Relaxed structures from a DFT study of Ba on Si's site in SiC (F-43m)

They can include metastable forms and reference structures, such as a clean host or a free molecule. Learned potentials proposed many of the starting structures, and made any amorphous part.

A periodic cell (BaC72Si71, atomic moments summing to 1.1 μB), relaxed in r2SCAN:
144
Lattice="-8.7134 -6.535 6.535 -8.7134 -6.535 -6.535 8.7134 -6.535 6.535" pbc="T T T"
C -10.138 -7.952 -5.113
Si -8.719 -8.793 -4.266
Si -6.496 -6.479 -4.315
C -5.462 -9.792 -3.276
C -7.632 -7.614 -3.276
C -5.401 -5.432 -3.216
Si -13.085 -10.888 -2.174
Si -4.367 -10.874 -2.191
Si -10.906 -8.726 -2.156
Si -6.541 -8.704 -2.18
Si -4.344 -6.527 -2.159
Si -8.714 -10.921 -2.146
C -14.177 -11.981 -1.086
C -9.814 -11.992 -1.076
C -11.996 -9.804 -1.081
C -7.623 -9.806 -1.089
C -3.323 -9.742 -1.101
C -9.8 -7.63 -1.092
C -5.469 -7.602 -1.089
C -3.257 -5.445 -1.075
Si -4.355 -13.067 0
Si -10.908 -10.894 0.002
Si -6.529 -10.894 -0.005
Si -2.219 -10.832 -0.044
Si -8.718 -8.721 -0.003
Si -4.379 -8.685 -0.011
Si -0.005 -8.713 -0.003
Si -6.561 -6.53 -0.006
Si -2.166 -6.534 -0.003
Si -4.39 -4.384 -0.002
Si -0.004 -4.363 -0.002
Si -2.274 -2.26 0.003
Ba -0.012 -0.161 -0.01
C -14.174 -14.151 1.083
C -11.997 -11.977 1.088
C -7.62 -11.993 1.072
C -3.258 -11.981 1.081
C -9.812 -9.806 1.084
C -5.439 -9.805 1.077
C -1.09 -9.799 1.083
C -7.635 -7.629 1.087
C -3.258 -7.619 1.073
C 1.078 -7.62 1.095
C -5.472 -5.458 1.087
C -1.088 -5.442 1.096
C -3.33 -3.326 1.107
C 1.078 -3.261 1.081
C 1.309 -11.742 1.31
Si -8.721 -10.922 2.142
Si -4.34 -6.535 2.147
Si -4.385 -15.26 2.192
Si -13.079 -15.241 2.176
Si -8.719 -15.219 2.151
Si -10.906 -13.067 2.17
Si -6.532 -13.072 2.172
Si -13.07 -10.874 2.186
Si -4.351 -10.889 2.17
Si 0.036 -10.837 2.211
Si -10.895 -8.705 2.175
Si -6.531 -8.727 2.151
Si -2.172 -8.711 2.168
Si 2.18 -8.7 2.188
Si -0.003 -6.535 2.186
Si -2.194 -4.378 2.193
Si 2.175 -4.36 2.179
Si -2.263 -13.062 2.261
C -7.617 -9.861 3.205
C -5.4 -7.643 3.208
C -5.468 -16.341 3.274
C -7.624 -14.152 3.258
C -3.324 -14.178 3.322
C -11.993 -14.149 3.261
C -9.811 -11.982 3.257
C -5.438 -11.987 3.257
C -1.086 -11.981 3.257
C -11.974 -9.792 3.272
C -3.255 -9.806 3.256
C 1.083 -9.744 3.318
C -9.803 -7.615 3.273
C -1.099 -7.615 3.273
C 3.271 -7.614 3.269
C -3.285 -5.452 3.273
C 1.089 -5.447 3.274
C -1.106 -3.326 3.326
Si -8.759 -17.369 4.317
Si -10.902 -15.235 4.341
Si -8.719 -13.07 4.345
Si -6.529 -10.914 4.338
Si -8.716 -8.796 4.263
Si -4.339 -8.726 4.339
Si -6.458 -6.528 4.271
Si -6.55 -15.247 4.363
Si -4.383 -13.07 4.383
Si -0.006 -13.067 4.354
Si -10.898 -10.895 4.352
Si -2.172 -10.889 4.353
Si 2.177 -10.873 4.361
Si -0.004 -8.684 4.379
Si 4.357 -8.706 4.354
Si -2.191 -6.535 4.359
Si 2.184 -6.532 4.36
C -7.296 -7.952 5.112
C -10.038 -18.27 5.214
C -7.633 -16.335 5.448
C -9.802 -14.155 5.436
C -7.634 -11.978 5.436
C -3.251 -11.993 5.443
C 1.076 -11.969 5.44
C -5.393 -9.861 5.423
C -1.097 -9.792 5.448
C 3.27 -9.794 5.449
C -3.28 -7.624 5.441
C 5.452 -7.615 5.449
C 3.274 -5.441 5.442
C -5.465 -14.154 5.458
C -9.802 -9.797 5.451
C 1.09 -7.606 5.457
Si -4.344 -15.221 6.542
Si -6.557 -13.07 6.534
Si -2.163 -13.068 6.534
Si -4.333 -10.919 6.532
Si -0.005 -10.88 6.533
Si -6.449 -8.794 6.53
Si -2.19 -8.707 6.531
Si 2.18 -8.706 6.533
Si -4.368 -6.532 6.53
Si -0.005 -6.534 6.533
Si -6.505 -17.371 6.573
C -5.402 -16.28 7.631
C -3.254 -14.138 7.621
C -5.467 -11.979 7.605
C -1.087 -11.971 7.624
C -3.28 -9.795 7.615
C 1.088 -9.791 7.617
C -1.1 -7.607 7.607
C 3.271 -7.624 7.623
Si -4.38 -13.062 8.689
Si -0.004 -13.067 8.712
Si -2.187 -10.874 8.703
Si 2.162 -10.889 8.712
C -3.323 -11.967 9.745
C -1.093 -9.744 9.745
C 1.076 -11.982 9.809
Si -2.23 -13.012 10.842

A periodic cell (BaC72Si71, charge +2, atomic moments summing to 2.2 μB), relaxed in r2SCAN:
144
Lattice="-8.7134 -6.535 6.535 -8.7134 -6.535 -6.535 8.7134 -6.535 6.535" pbc="T T T"
C -10.095 -7.914 -5.154
Si -8.711 -8.793 -4.274
Si -6.454 -6.533 -4.275
C -5.459 -9.793 -3.276
C -7.629 -7.616 -3.275
C -5.4 -5.422 -3.218
Si -13.071 -10.885 -2.184
Si -8.711 -10.918 -2.151
Si -4.377 -10.877 -2.191
Si -10.9 -8.723 -2.159
Si -6.536 -8.713 -2.172
Si -4.335 -6.53 -2.155
C -9.81 -11.99 -1.079
C -5.44 -11.976 -1.092
C -11.991 -9.805 -1.082
C -7.621 -9.805 -1.088
C -3.314 -9.748 -1.111
C -9.798 -7.628 -1.092
C -5.461 -7.606 -1.091
C -3.253 -5.442 -1.077
Si -8.715 -13.067 -0.001
Si -4.361 -13.066 -0.002
Ba 0 -13.066 0
Si -10.898 -10.893 0
Si -6.53 -10.893 -0.003
Si -2.26 -10.804 0.001
Si -8.714 -8.719 -0.002
Si -4.379 -8.684 -0.003
Si -6.552 -6.531 -0.002
Si -2.163 -6.531 -0.001
Si -4.379 -4.379 -0.001
Si -0.001 -4.362 -0.002
Si -2.26 -2.259 -0.004
C -5.438 -14.157 1.089
C -11.99 -11.976 1.088
C -7.618 -11.99 1.076
C -3.258 -11.982 1.083
C -9.805 -9.805 1.084
C -5.437 -9.804 1.078
C -1.084 -9.803 1.083
C -7.629 -7.627 1.087
C -3.254 -7.621 1.073
C 1.084 -7.621 1.094
C -5.461 -5.457 1.087
C -1.085 -5.441 1.095
C -3.315 -3.315 1.108
C 1.083 -3.259 1.084
C 1.38 -11.683 1.381
Si -8.711 -15.216 2.147
Si -8.717 -10.918 2.147
Si -4.377 -15.256 2.188
Si -10.899 -13.065 2.172
Si -6.529 -13.069 2.172
Si -13.052 -10.877 2.188
Si -4.358 -10.885 2.18
Si -10.892 -8.714 2.168
Si -6.529 -8.724 2.154
Si -2.179 -8.702 2.18
Si 2.185 -8.687 2.19
Si -4.336 -6.533 2.151
Si -0.001 -6.532 2.185
Si -2.187 -4.375 2.19
Si 2.177 -4.361 2.181
Si -2.26 -13.064 2.261
Si -0.005 -10.804 2.261
C -9.816 -16.283 3.215
C -7.612 -9.85 3.215
C -5.401 -7.641 3.215
C -7.622 -14.153 3.26
C -3.315 -14.176 3.316
C -11.99 -14.147 3.26
C -9.806 -11.981 3.26
C -5.438 -11.986 3.26
C -1.085 -11.982 3.261
C -11.969 -9.792 3.273
C -3.256 -9.805 3.259
C 1.101 -9.747 3.317
C -9.798 -7.616 3.271
C -1.093 -7.617 3.272
C 3.276 -7.612 3.271
C -3.278 -5.452 3.271
C 1.091 -5.446 3.272
C -1.103 -3.316 3.317
Si -8.709 -17.34 4.272
Si -10.899 -15.223 4.342
Si -8.713 -13.067 4.346
Si -6.529 -10.91 4.341
Si -8.719 -8.794 4.272
Si -4.339 -8.721 4.343
Si -6.455 -6.53 4.271
Si -6.536 -15.237 4.351
Si -4.379 -13.068 4.38
Si -0.001 -13.067 4.364
Si -10.892 -10.896 4.351
Si -2.179 -10.884 4.362
Si 2.185 -10.874 4.377
Si -0.005 -8.68 4.384
Si 4.356 -8.713 4.352
Si -2.186 -6.533 4.36
Si 2.184 -6.53 4.36
C -10.094 -18.22 5.151
C -7.335 -7.914 5.151
C -7.63 -16.339 5.449
C -9.798 -14.155 5.438
C -7.629 -11.977 5.438
C -3.253 -11.992 5.444
C 1.084 -11.971 5.443
C -9.799 -9.795 5.449
C -5.4 -9.849 5.423
C -1.093 -9.793 5.447
C -3.277 -7.623 5.442
C 5.455 -7.616 5.449
C -5.457 -5.447 5.448
C -5.46 -14.156 5.458
C 3.276 -9.793 5.453
C 1.095 -7.609 5.456
Si -6.454 -17.339 6.531
Si -8.714 -15.235 6.533
Si -4.335 -15.219 6.535
Si -6.551 -13.067 6.533
Si -2.163 -13.067 6.533
Si -4.336 -10.914 6.531
Si -0.001 -10.88 6.533
Si -6.456 -8.795 6.535
Si -2.186 -8.705 6.531
Si 2.184 -8.705 6.535
Si -4.354 -6.532 6.533
C -5.4 -16.283 7.643
C -3.254 -14.141 7.623
C -5.461 -11.977 7.609
C -1.085 -11.971 7.622
C -3.278 -9.794 7.613
C 1.091 -9.793 7.619
C -5.457 -7.617 7.618
C -1.097 -7.609 7.61
Si -4.379 -13.065 8.687
Si -0.001 -13.067 8.702
Si -2.186 -10.875 8.689
Si 2.177 -10.884 8.703
Si -4.357 -8.713 8.714
C -3.314 -11.957 9.75
C 1.084 -11.982 9.805
C 3.254 -9.806 9.807
Si -2.26 -13.069 10.806

A periodic cell (BaC72Si71, charge -1, atomic moments summing to 0.6 μB), relaxed in r2SCAN:
144
Lattice="-8.7134 -6.535 6.535 -8.7134 -6.535 -6.535 8.7134 -6.535 6.535" pbc="T T T"
C -10.039 -7.872 -5.195
Si -8.749 -8.755 -4.313
Si -6.492 -6.495 -4.312
C -5.468 -9.789 -3.28
C -7.63 -7.616 -3.274
C -9.802 -9.857 -3.212
C -5.395 -5.432 -3.211
Si -8.717 -10.914 -2.153
Si -4.386 -10.868 -2.2
Si -10.9 -8.726 -2.172
Si -6.55 -8.699 -2.185
Si -4.34 -6.521 -2.156
C -5.442 -11.974 -1.095
C -11.993 -9.804 -1.086
C -7.62 -9.806 -1.087
C -3.338 -9.726 -1.115
C -9.797 -7.63 -1.094
C -5.47 -7.6 -1.09
C -3.251 -5.443 -1.074
Si -8.716 -13.065 -0.004
Si -4.353 -13.064 -0.005
Si -10.905 -10.892 -0.002
Si -6.531 -10.891 -0.003
Si -2.273 -10.793 -0.014
Si -8.715 -8.719 -0.004
Si -4.39 -8.673 -0.004
Si -0.005 -8.709 -0.005
Si -6.56 -6.528 -0.003
Si -2.162 -6.528 0
Si -4.378 -4.377 0.004
Si -0.001 -4.346 0
Si -2.218 -2.227 0.048
C -11.994 -11.973 1.087
C -7.62 -11.994 1.072
C -3.257 -11.983 1.079
C -9.808 -9.806 1.082
C -5.439 -9.803 1.08
C -1.085 -9.806 1.078
C -7.634 -7.627 1.088
C -3.252 -7.618 1.071
C 1.078 -7.622 1.093
C -5.468 -5.46 1.085
C -1.085 -5.441 1.096
C -3.324 -3.319 1.097
C 1.083 -3.261 1.084
C 1.339 -11.741 1.341
Si -8.715 -10.915 2.148
Si -4.367 -15.258 2.19
Si -10.906 -13.059 2.169
Si -6.527 -13.069 2.172
Si -2.218 -13.116 2.23
Si -13.066 -10.876 2.191
Si -4.351 -10.893 2.174
Si 0.045 -10.849 2.228
Si -10.885 -8.709 2.177
Si -6.532 -8.724 2.166
Si -2.173 -8.71 2.174
Si 2.182 -8.7 2.188
Si -4.339 -6.536 2.152
Si -0.003 -6.53 2.185
Si -2.187 -4.361 2.192
Si 2.164 -4.349 2.167
C -7.626 -9.856 3.206
C -5.396 -7.632 3.205
C -7.622 -14.153 3.257
C -3.324 -14.166 3.321
C -11.995 -14.144 3.258
C -9.81 -11.981 3.257
C -5.439 -11.985 3.26
C -1.086 -11.983 3.26
C -11.969 -9.791 3.273
C -3.256 -9.807 3.257
C 1.087 -9.74 3.321
C -9.799 -7.613 3.274
C -1.096 -7.616 3.273
C 3.273 -7.615 3.27
C -3.279 -5.448 3.269
C 1.092 -5.447 3.273
Si -8.727 -17.33 4.262
Si -10.906 -15.216 4.335
Si -8.715 -13.064 4.344
Si -0.001 -13.068 4.347
Si -6.529 -10.897 4.341
Si -2.172 -10.897 4.35
Si -8.669 -8.766 4.315
Si -4.352 -8.726 4.341
Si -6.484 -6.583 4.314
Si -6.541 -15.246 4.361
Si -4.378 -13.073 4.379
Si -10.885 -10.884 4.362
Si 2.184 -10.874 4.363
Si -0.003 -8.683 4.381
Si 4.363 -8.708 4.359
Si -2.192 -6.532 4.358
Si 2.183 -6.53 4.357
Si -4.371 -4.361 4.362
C -10.175 -18.141 5.074
C -7.37 -7.881 5.205
C -9.8 -14.153 5.434
C -7.634 -11.976 5.434
C -3.25 -11.997 5.446
C 1.079 -11.967 5.442
C -5.394 -9.859 5.434
C -1.098 -9.791 5.447
C -3.281 -7.622 5.438
C 5.456 -7.612 5.449
C -5.46 -5.449 5.449
C -7.636 -16.342 5.45
C -5.466 -14.154 5.461
C -9.8 -9.794 5.451
C 3.274 -9.794 5.451
C 1.092 -7.606 5.459
C -1.098 -5.457 5.458
Si -4.339 -15.222 6.538
Si -6.559 -13.066 6.53
Si -2.161 -13.07 6.53
Si -4.341 -10.914 6.523
Si -0.003 -10.878 6.53
Si -6.492 -8.759 6.499
Si -2.194 -8.703 6.526
Si 2.186 -8.705 6.534
Si -4.373 -6.534 6.534
Si -6.487 -17.384 6.582
C -5.397 -16.276 7.632
C -3.25 -14.14 7.621
C -5.469 -11.979 7.603
C -1.086 -11.968 7.62
C -3.282 -9.792 7.61
C 1.092 -9.791 7.618
C -5.456 -7.619 7.619
C -1.101 -7.603 7.603
C 3.276 -7.622 7.623
Si -4.39 -13.066 8.675
Si -0.005 -13.065 8.711
Si -2.194 -10.87 8.683
Si 2.172 -10.895 8.713
Si -4.373 -8.702 8.703
Si -0.001 -8.672 8.673
C -3.338 -11.954 9.728
C -1.106 -9.728 9.729
C 1.078 -11.985 9.809
C 3.251 -9.807 9.808
Si -2.273 -13.053 10.795
Ba -0.11 -12.959 12.949

A periodic cell (BaC72Si71, charge +1, atomic moments summing to 1.7 μB), relaxed in r2SCAN:
144
Lattice="-8.7134 -6.535 6.535 -8.7134 -6.535 -6.535 8.7134 -6.535 6.535" pbc="T T T"
Si -6.45 -6.528 -4.269
C -7.63 -7.618 -3.273
C -5.395 -5.423 -3.212
Si -10.903 -8.726 -2.156
Si -6.535 -8.715 -2.171
Si -4.332 -6.534 -2.151
C -5.439 -11.978 -1.09
C -11.995 -9.807 -1.08
C -7.622 -9.808 -1.087
C -3.313 -9.753 -1.099
C -9.799 -7.631 -1.091
C -5.463 -7.607 -1.089
C -3.252 -5.444 -1.074
Si -10.901 -10.895 0.002
Si -6.528 -10.896 -0.003
Si -2.219 -10.849 -0.044
Si -8.714 -8.722 0
Si -4.373 -8.693 -0.008
Si -0.002 -8.71 0
Si -6.554 -6.534 -0.001
Si -2.162 -6.536 -0.001
Si -4.383 -4.382 0.001
Si -0.003 -4.363 -0.001
Si -2.269 -2.255 -0.004
Ba 0.094 -0.091 0.088
C -11.992 -11.978 1.09
C -7.62 -11.993 1.075
C -3.261 -11.982 1.083
C -9.809 -9.807 1.085
C -5.438 -9.806 1.078
C -1.088 -9.804 1.083
C -7.631 -7.63 1.088
C -3.256 -7.621 1.073
C 1.082 -7.622 1.096
C -5.466 -5.458 1.088
C -1.087 -5.443 1.096
C -3.321 -3.32 1.109
C 1.082 -3.262 1.084
C 1.395 -11.66 1.399
C -1.407 -1.396 1.397
Si -8.719 -10.921 2.146
Si -4.338 -6.537 2.148
Si -10.9 -13.069 2.174
Si -6.531 -13.073 2.173
Si -13.051 -10.876 2.19
Si -4.354 -10.89 2.172
Si -10.89 -8.706 2.176
Si -6.529 -8.728 2.152
Si -2.179 -8.709 2.171
Si 2.184 -8.687 2.192
Si -0.002 -6.534 2.187
Si -2.191 -4.378 2.191
Si 2.179 -4.364 2.181
Si -2.269 -13.064 2.255
Si -0.008 -10.8 2.255
Si -0.005 -2.264 2.265
C -7.614 -9.856 3.212
C -5.399 -7.644 3.211
C -11.99 -14.152 3.263
C -7.624 -14.155 3.259
C -3.32 -14.179 3.321
C -9.808 -11.982 3.26
C -5.438 -11.988 3.26
C -1.085 -11.986 3.258
C -11.97 -9.792 3.274
C -3.256 -9.808 3.257
C 1.098 -9.746 3.321
C -9.802 -7.616 3.272
C -1.097 -7.62 3.272
C 3.274 -7.613 3.272
C -3.282 -5.455 3.273
C 1.09 -5.448 3.274
C -1.105 -3.323 3.323
C 3.255 -3.261 3.262
Si -10.897 -15.241 4.345
Si -8.716 -13.072 4.347
Si -6.529 -10.914 4.339
Si -8.722 -8.791 4.265
Si -4.339 -8.726 4.34
Si -6.462 -6.531 4.264
Si 4.35 -4.347 4.348
Si -6.547 -15.245 4.355
Si -4.383 -13.071 4.382
Si -0.002 -13.068 4.363
Si -10.892 -10.895 4.353
Si -2.18 -10.888 4.36
Si 2.184 -10.874 4.378
Si -0.006 -8.681 4.386
Si 4.359 -8.706 4.355
Si -2.188 -6.537 4.36
Si 2.186 -6.531 4.362
Si -4.364 -4.354 4.354
Si 0.001 -4.387 4.388
C -7.318 -7.935 5.125
C -10.006 -18.313 5.246
C -7.633 -16.341 5.448
C -9.798 -14.159 5.439
C -7.632 -11.979 5.438
C -3.252 -11.996 5.444
C 1.081 -11.971 5.444
C -5.395 -9.859 5.424
C -1.095 -9.795 5.448
C -3.279 -7.625 5.443
C 5.452 -7.617 5.448
C -5.465 -14.159 5.459
C -9.799 -9.793 5.452
C 3.275 -9.794 5.453
C 1.093 -7.61 5.458
C -5.463 -5.451 5.45
C -1.099 -5.458 5.458
Si -6.462 -17.334 6.53
Si -4.337 -15.218 6.538
Si -6.553 -13.069 6.535
Si -2.162 -13.069 6.536
Si -4.333 -10.92 6.534
Si -0.004 -10.882 6.536
Si -6.45 -8.802 6.529
Si -2.188 -8.708 6.534
Si 2.182 -8.707 6.537
Si -4.357 -6.533 6.533
Si -0.003 -6.535 6.536
Si 4.357 -6.534 6.536
C -5.399 -16.281 7.644
C -3.254 -14.142 7.623
C -5.462 -11.981 7.608
C -1.085 -11.974 7.624
C -3.276 -9.799 7.617
C 1.089 -9.794 7.618
C -5.457 -7.618 7.618
C -1.098 -7.611 7.61
C 3.272 -7.626 7.626
Si -4.373 -13.061 8.694
Si -0.002 -13.07 8.711
Si -2.184 -10.88 8.706
Si 2.165 -10.889 8.71
Si -4.356 -8.717 8.716
Si -0.005 -8.69 8.69
Si 4.332 -8.725 8.726
C -3.313 -11.971 9.754
C 1.08 -11.983 9.806
C -1.091 -9.754 9.754
C 3.249 -9.809 9.809
Si -2.22 -13.024 10.851
Si -0.045 -10.851 10.852

A periodic cell (BaC36Si35, charge +1, atomic moments summing to 1.6 μB), relaxed in r2SCAN:
72
Lattice="0 -4.3567 8.7134 8.7134 0 4.3567 -4.3567 8.7134 0" pbc="T T T"
C -1.073 3.259 1.079
C 1.419 1.387 1.394
Si -2.173 4.357 2.179
Si 0.003 6.52 2.171
Si 2.279 -0.013 2.252
Si 0.018 2.267 2.253
C -1.068 1.092 3.234
C 1.099 -1.091 3.256
C 3.33 1.105 3.319
C 1.125 3.317 3.309
C -1.08 5.437 3.265
C 3.267 5.47 3.278
C 1.1 7.625 3.273
Si 0.016 0.022 4.327
Si -2.168 2.175 4.343
Si 4.385 -0.004 4.381
Ba 8.616 0.104 4.447
Si 2.203 2.19 4.377
Si 6.457 2.271 4.35
Si -0.002 4.348 4.363
Si 4.335 4.389 4.366
Si -2.164 6.521 4.356
Si 2.103 6.455 4.359
C 3.275 -1.097 5.441
C 1.106 1.083 5.433
C -1.055 3.241 5.402
C -3.265 5.431 5.444
C 5.451 5.447 5.446
C 5.471 1.088 5.451
C 3.277 3.276 5.461
C 1.044 5.4 5.471
C 2.976 7.307 5.751
Si 0.011 -2.107 6.435
Si 2.189 -0.003 6.524
Si 0.009 2.158 6.525
Si 4.36 2.186 6.543
Si -2.148 4.299 6.494
Si -0.022 6.516 6.537
Si 6.464 -0.004 6.616
Si 2.168 4.335 6.554
Si 4.37 6.444 6.614
C -3.07 3.062 7.439
C 1.102 -1.119 7.618
C 5.387 -1.111 7.647
C -1.039 1.035 7.615
C 3.267 1.087 7.616
C 1.081 3.248 7.628
C 5.454 3.265 7.623
C -1.115 5.425 7.612
C 3.253 5.391 7.678
Si 6.514 -2.182 8.706
Si 2.269 -2.115 8.7
Si 0.027 -0.019 8.703
Si 4.357 0.012 8.711
Si -2.138 2.132 8.674
Si 2.179 2.167 8.713
Si -0.028 4.344 8.687
Si 4.358 4.326 8.738
C 7.616 -1.045 9.733
C 5.456 1.067 9.745
C 5.384 -3.26 9.757
C 3.3 -1.037 9.816
C 1.095 1.079 9.801
C -1.088 3.257 9.797
C 3.269 3.251 9.82
Si 2.099 4.346 10.803
Si 4.359 -2.154 10.892
Si 2.194 0.023 10.9
Si 6.54 0.02 10.865
Si 4.4 2.142 10.864
C 7.313 -2.957 11.651
C 5.405 -1.021 11.968

A periodic cell (BaC36Si35, charge +2, net moment 4 μB), relaxed in HSE06:
72
Lattice="0 -4.3567 8.7134 8.7134 0 4.3567 -4.3567 8.7134 0" pbc="T T T"
C -1.08 3.265 1.083
C 1.383 1.375 1.374
Si 0 2.261 2.248
Si -2.174 4.359 2.188
Si 2.179 4.376 2.183
Si 0 6.525 2.176
Si 2.265 -0.008 2.256
C -1.076 1.095 3.244
C 1.093 -1.087 3.261
C 3.318 1.105 3.316
C 1.117 3.31 3.304
C -1.084 5.444 3.268
C 3.261 5.468 3.281
C 1.09 7.628 3.275
Si 0.011 0.025 4.332
Si -2.175 2.18 4.337
Si 4.377 0.002 4.382
Si 2.195 2.188 4.377
Si 6.459 2.265 4.364
Si 0 4.354 4.357
Si 4.333 4.382 4.368
Si -2.164 6.535 4.355
Si 2.098 6.466 4.358
C 3.271 -1.09 5.444
C 1.1 1.085 5.437
C -1.054 3.238 5.402
C -3.271 5.438 5.443
C 5.446 5.451 5.448
C 5.462 1.094 5.454
C 3.271 3.277 5.457
C 1.047 5.408 5.469
C 2.985 7.339 5.739
Si 0.008 -2.103 6.446
Si 2.187 0.004 6.525
Si 0.018 2.163 6.526
Si 4.354 2.192 6.544
Si -2.109 4.354 6.451
Si -0.016 6.53 6.533
Si 6.464 0.012 6.611
Si 2.171 4.341 6.552
Si 4.367 6.457 6.619
C -2.981 2.973 7.341
C 1.096 -1.108 7.617
C 5.395 -1.104 7.648
C -1.043 1.036 7.605
C 3.264 1.093 7.619
C 1.081 3.255 7.625
C 5.449 3.272 7.624
C -1.114 5.434 7.614
C 3.255 5.399 7.675
Si 6.514 -2.182 8.707
Si 2.256 -2.106 8.697
Si 0.026 -0.019 8.71
Si 4.347 0.008 8.705
Si -2.096 2.093 8.721
Si 2.169 2.17 8.709
Si -0.022 4.347 8.684
Si 4.355 4.329 8.733
C 7.613 -1.049 9.74
C 5.385 -3.259 9.76
C 3.293 -1.039 9.819
C 1.088 1.085 9.802
C 5.461 1.063 9.751
C -1.093 3.268 9.797
C 3.264 3.257 9.82
Si 4.346 2.1 10.821
Si 2.091 4.347 10.811
Si 4.353 -2.159 10.894
Si 6.536 0.002 10.872
C 7.327 -2.974 11.683
C 5.403 -1.032 11.972
Ba 8.704 -4.351 13.063

A periodic cell (BaC36Si35, charge +1, net moment 3 μB), relaxed in HSE06:
72
Lattice="0 -4.3567 8.7134 8.7134 0 4.3567 -4.3567 8.7134 0" pbc="T T T"
Ba -4.273 8.623 0.092
C -1.084 3.271 1.077
C 1.399 1.404 1.387
Si -0.001 2.275 2.239
Si -2.179 4.357 2.176
Si 0.001 6.537 2.176
Si 2.271 0.006 2.262
C -1.075 1.098 3.228
C 1.088 -1.079 3.253
C 3.324 1.111 3.32
C 1.116 3.32 3.304
C -1.092 5.45 3.261
C 3.259 5.481 3.282
C 1.087 7.634 3.27
Si 0.003 0.025 4.331
Si 6.498 2.228 4.312
Si -0.006 4.361 4.35
Si 4.383 0.005 4.384
Si 2.197 2.196 4.372
Si 4.335 4.382 4.36
Si -2.178 6.537 4.354
Si 2.083 6.472 4.356
C 3.265 -1.088 5.44
C 1.101 1.091 5.427
C -1.055 3.239 5.39
C -3.277 5.442 5.438
C 5.438 5.458 5.444
C 5.463 1.098 5.451
C 3.268 3.285 5.457
C 1.035 5.408 5.47
C 2.954 7.32 5.755
Si -2.118 4.358 6.436
Si 4.329 -2.183 6.534
Si -0.04 -2.138 6.482
Si 2.178 0.003 6.522
Si 0.014 2.162 6.517
Si 4.355 2.19 6.533
Si 6.452 0.012 6.608
Si 2.163 4.342 6.551
Si 4.353 6.45 6.627
C -2.968 2.961 7.312
C 1.097 -1.105 7.611
C 5.386 -1.108 7.65
C -1.038 1.034 7.602
C 3.259 1.098 7.614
C 1.071 3.256 7.622
C 5.446 3.271 7.619
C -1.127 5.431 7.612
C 3.246 5.393 7.68
Si 6.511 -2.181 8.72
Si 2.252 -2.095 8.696
Si 0.029 -0.025 8.707
Si 4.344 0.012 8.7
Si -2.095 2.088 8.708
Si 2.167 2.181 8.71
Si 6.54 2.178 8.684
Si 4.353 4.328 8.738
Si -0.025 4.354 8.688
C 7.622 -1.046 9.736
C 5.461 1.062 9.742
C 5.378 -3.265 9.759
C 3.295 -1.03 9.819
C 1.085 1.092 9.8
C -1.102 3.269 9.792
C 3.257 3.259 9.818
Si 4.342 2.106 10.809
Si 4.364 -2.153 10.895
Si 2.18 0.029 10.896
Si 6.539 -0.005 10.866
Si 2.129 4.399 10.85
C 7.417 -3.059 11.767
C 5.406 -1.025 11.978

A periodic cell (BaC36Si35), relaxed in HSE06:
72
Lattice="0 -4.3567 8.7134 8.7134 0 4.3567 -4.3567 8.7134 0" pbc="T T T"
C -1.087 3.268 1.077
C 1.304 1.303 1.295
Si 2.222 0.046 2.212
Si 0.045 2.233 2.194
Si -2.172 4.353 2.174
Si 2.175 4.368 2.18
Si -0.002 6.541 2.176
C -1.073 1.103 3.225
C 1.089 -1.08 3.254
C 3.317 1.097 3.315
C 1.099 3.318 3.301
C -1.093 5.452 3.263
C 3.252 5.472 3.282
C 1.091 7.637 3.276
Si 0.003 0.029 4.319
Si -2.166 2.173 4.322
Si 6.492 2.243 4.308
Si -0.005 4.354 4.344
Ba 4.311 8.535 4.326
Si 4.374 0.01 4.379
Si 2.191 2.191 4.356
Si 4.327 4.381 4.36
Si -2.182 6.543 4.351
Si 2.075 6.459 4.366
C 3.265 -1.089 5.442
C 1.101 1.088 5.428
C 5.469 1.093 5.448
C -1.056 3.238 5.39
C -3.28 5.44 5.441
C 5.434 5.452 5.445
C 3.264 3.278 5.455
C 1.026 5.402 5.477
C 2.937 7.291 5.789
Si -2.116 4.355 6.441
Si 4.318 -2.187 6.544
Si -0.043 -2.125 6.479
Si 2.174 -0.004 6.528
Si 0.011 2.156 6.516
Si 4.358 2.186 6.531
Si 6.457 0.011 6.617
Si 2.16 4.335 6.552
Si 4.357 6.453 6.632
C -2.947 2.937 7.3
C 1.098 -1.11 7.611
C 5.384 -1.111 7.65
C -1.041 1.027 7.602
C 3.258 1.097 7.613
C 1.069 3.25 7.623
C 5.446 3.269 7.62
C -1.132 5.429 7.611
C 3.244 5.386 7.684
Si 6.507 -2.184 8.723
Si 2.208 -2.141 8.743
Si 0.026 -0.035 8.705
Si 4.336 0.002 8.702
Si -2.095 2.09 8.713
Si 2.165 2.175 8.713
Si -0.043 4.348 8.683
Si 4.353 4.327 8.739
C 5.362 -3.27 9.749
C 7.624 -1.039 9.724
C 5.462 1.056 9.735
C 3.289 -1.033 9.803
C 1.082 1.089 9.801
C -1.103 3.264 9.796
C 3.258 3.258 9.822
Si 4.347 2.091 10.806
Si 2.114 4.409 10.838
Si 4.344 -2.156 10.889
Si 6.534 -0.012 10.864
C 7.382 -3.015 11.731
C 5.388 -1.022 11.976
